SrHCl (P63/mmc)

The formula and the starting structure were drawn at random, so another structure may well be more stable.

How was it computed?
The geometry is from PBEsol (VASP, 520 eV cutoff) under symmetry constraints. Single-point runs followed with the hybrid HSE03 (VASP). Values from the machine-learned potential PET-OMAD-S follow a separate relaxation.

Computing times, on virtual CPUs of a shared server
Method | k-points | One run
PBEsol (VASP) | 10×10×5 | not given
r2SCAN (GPAW) | 10×10×5 | 94 s on 2 CPUs
HSE03 (VASP) | 6×6×3 | not given
PET-OMAD-S | n/a | under 1 s on 1 CPU
One run is the wall time to compute the 6-atom cell from scratch, at fixed geometry with those k-points, plus any analysis of its bands, orbitals and charges, which differs between methods.

Where are the atoms?
The crystal is hexagonal (P63/mmc). Its primitive cell in POSCAR format:
SrHCl
1.0
4.0833 0 0
-2.0416 3.5362 0
0 0 8.0015
H Cl Sr
2 2 2
Direct
0.3333 0.6667 0.25
0.6667 0.3333 0.75
0 0 0
0 0 0.5
0.6667 0.3333 0.25
0.3333 0.6667 0.75

What is known of its stability?
At 0 K, PBEsol finds no imaginary vibration at the zone centre, though PET-OMAD-S finds it unstable, with imaginary vibration in a supercell of 24 atoms (down to 45i cm⁻¹).

What does the calculation predict?
Property | PBEsol | HSE03 | PET-OMAD-S
Band gap (eV) | 3.43 | 4.56 | n/a
Formation energy (eV/atom) | −1.561 | n/a | −1.581
Volume per atom (Å³) | 19.26 | n/a | 19.19
Bulk modulus (GPa) | 38 | n/a | 41

In PBEsol the gap is direct; the valence edge is mainly H s and Cl p; the conduction edge is mainly Sr d. RPBE in the program Quantum ESPRESSO disagrees on the volume per atom, giving 21.87 Å³. Local-orbital PBE in the program CP2K disagrees on the volume per atom, giving 20.77 Å³.

What has been measured?
A sample of this composition has been made, with a cell that fits P4/nmm (Beck et al., 1982).